Zr2PbSiO8 (I-4m2)

Zr2PbSiO8 was derived from ZrSiO4 (I41/amd) by replacing 50% of the Si by Pb in an ordered pattern.

Structure relaxed by PBEsol in the program VASP. Also run on that structure: the hybrid HSE06@PBE (GPAW) and mBJ (VASP). Relaxed separately: the machine-learned potential SevenNet-l3i5.

Computing times, on virtual CPUs of a shared server
Method | k-points | One run
PBEsol (VASP) | 6×6×6 | not given
mBJ (VASP) | 6×6×6 | not given
HSE06@PBE (GPAW) | 3×3×3 | 3.3 min on 4 CPUs
SevenNet-l3i5 | n/a | under 1 s on 1 CPU
One run is the wall time to compute the 12-atom cell from scratch, at fixed geometry with those k-points, plus any analysis of its bands, orbitals and charges, which differs between methods.

A machine-learned potential finds that this structure, once disturbed, distorts and gains at least 20 meV per atom. Spin-orbit coupling is left out of the properties listed below, though the crystal holds Pb.

{"space_group": "I-4m2 (No. 119)", "abc_angstrom": [6.774, 6.774, 6.502], "angles": [90, 90, 90], "sites": [["O", "8i", 0, 0.1959, 0.2677], ["O", "8i", 0.32, 0, 0.0771], ["Pb", "2b", 0, 0, 0.5], ["Si", "2d", 0.5, 0, 0.25], ["Zr", "2a", 0, 0, 0], ["Zr", "2c", 0, 0.5, 0.25]]}

Zr has 8 O at 2.06 to 2.45 Å; Si has 4 O at 1.66 Å; Pb has 4 O at 2.01 Å.

Property | Method and value
Band gap (eV) | PBEsol gives 2.13, HSE06@PBE gives 3.82, mBJ gives 3.33
Formation energy (eV/atom) | PBEsol gives −2.578, SevenNet-l3i5 gives −2.436
Volume per atom (Å³) | PBEsol gives 12.43, SevenNet-l3i5 gives 12.91

In PBEsol the gap is nearly direct; the valence edge is mainly O p; the conduction edge is mainly O p and Pb s.

At 0 K, PBEsol finds it unstable, with imaginary vibration at the zone centre (down to 84i cm⁻¹).